Trigonal Sc2LaAl9 from first principles

Sc2LaAl9 was built from Ca2LaAl9 (R-3m) by replacing Ca by Sc.

The geometry is from r2SCAN (our DFT code, 500 eV cutoff) under symmetry constraints. Values from PBEsol (our DFT code) follow a separate relaxation.

Computing times, on virtual CPUs of a shared AMD EPYC server
Method | k-points | One run
r2SCAN (our DFT code) | 7×7×7 | 75 s on 1 CPU
PBEsol (our DFT code) | 7×7×7 | 32 s on 1 CPU
OFR2 (VASP) | 7×7×7 | not given
HSE06 (our DFT code) | 7×7×7 | 38 s on 8 CPUs
HSE12+SOC (our DFT code) | 7×7×7 | 3 min on 16 CPUs
One run is the wall time to compute the 12-atom cell from scratch, at fixed geometry with those k-points, plus any analysis of its bands, orbitals and charges, which differs between methods.

The resistivity is only the part that phonons cause in a perfect, ordered crystal, by the Boltzmann equation with harmonic phonons and no thermal expansion. In tests, half of 74 compounds measured 1.1 to 2 times r2SCAN's value, or 1.2 to 2.1 times PBEsol's, in part from their defects. A quarter measured more, carbides often several times as much, and a few about a third less than was computed. The mean over directions is the inverse of the mean conductivity, and is near a polycrystal's value.

Property | Method and value
Formation energy (eV/atom) | r2SCAN gives −0.408, PBEsol gives −0.371
Volume per atom (Å³) | r2SCAN gives 18.83, PBEsol gives 18.61
Resistivity from phonons at 300 K (mean over directions), in μΩ cm | r2SCAN gives 30.8, PBEsol gives 32.1
Bulk modulus (GPa) | PBEsol gives 84

It has no band gap in r2SCAN, and the states at the Fermi level are mainly Al p and Sc d. It has none in HSE06 or HSE12+SOC either.

At 0 K, r2SCAN finds no imaginary vibration in a supercell of 96 atoms.

data_Sc2LaAl9
_symmetry_space_group_name_H-M 'R-3m'
_symmetry_Int_Tables_number 166
_cell_length_a 5.491
_cell_length_b 5.491
_cell_length_c 25.961
_cell_angle_alpha 90
_cell_angle_beta 90
_cell_angle_gamma 120
loop_
_atom_site_label
_atom_site_fract_x
_atom_site_fract_y
_atom_site_fract_z
Al1 0 0 0.5
Al2 0 0 0.3356
Al3 0.5038 0.0076 0.0863
Sc1 0 0 0.1426
La1 0 0 0